Ag2ScGaSe4 (I-4)

Ag2ScGaSe4 was modelled from Ag2InGaSe4 (I-4) by replacing In by Sc.

How was it computed?
Our DFT code relaxed the cell in HSE06, with our DFT code's soft PAW datasets, plane waves to 420 eV, Gaussian smearing of 0.02 eV, and energies, forces and stresses corrected to twice the k-points along each axis by r2SCAN's change. A copy was also relaxed with r2SCAN (our DFT code) and the machine-learned potential PET-MAD-S 1.6.

Computing times, on virtual CPUs of a shared AMD EPYC server
Method | k-points | One run
HSE06 (our DFT code) | 3×3×3 | 80 s on 1 CPU
r2SCAN (our DFT code) | 5×5×5 | 63 s on 1 CPU
SCAN (GPAW) | 5×5×5 | not given
PBE0 (our DFT code) | 3×3×3 | 76 s on 1 CPU
PET-MAD-S 1.6 | n/a | under 1 s on 1 CPU
One run is the wall time to compute the 8-atom cell from scratch, at fixed geometry with those k-points, plus any analysis of its bands, orbitals and charges, which differs between methods. Semilocal runs correct the energies, forces and stresses of HSE06 (our DFT code) and PBE0 (our DFT code) for a coarse k-mesh, and a single run's time leaves them out.

The HSE06 k-mesh is coarse, which can put its gap about 0.05 eV off.

Where are the atoms?
data_Ag2ScGaSe4
_symmetry_space_group_name_H-M 'I-4'
_symmetry_Int_Tables_number 82
_cell_length_a 6.032
_cell_length_b 6.032
_cell_length_c 11.674
_cell_angle_alpha 90
_cell_angle_beta 90
_cell_angle_gamma 90
loop_
_atom_site_label
_atom_site_fract_x
_atom_site_fract_y
_atom_site_fract_z
Ga1 0 0.5 0.25
Se1 0.2246 0.2628 0.3702
Ag1 0 0 0
Ag2 0.5 0 0.25
Sc1 0 0 0.5

What does the calculation predict?
Property | Method and value
Band gap (eV) | HSE06 gives 2.41, r2SCAN gives 1.80
Formation energy (eV/atom) | HSE06 gives −0.866, r2SCAN gives −0.836, PET-MAD-S 1.6 gives −0.828
Volume per atom (Å³) | HSE06 gives 26.54, r2SCAN gives 26.26, PET-MAD-S 1.6 gives 26.27
Bulk modulus (GPa) | PET-MAD-S 1.6 gives 52
Harmonic-mean hole mass (m_e) | r2SCAN gives 2.15

In HSE06 the gap is indirect. PBE0 typically makes a semiconductor's gap 0.5 eV too wide. The hybrid PBE0 in our DFT code disagrees on the band gap, giving 3.08 eV.

What is known of its stability?
At 0 K, HSE06 finds no imaginary vibration at the zone centre, though PBEsol in our DFT code finds a vibration that is very soft or unstable.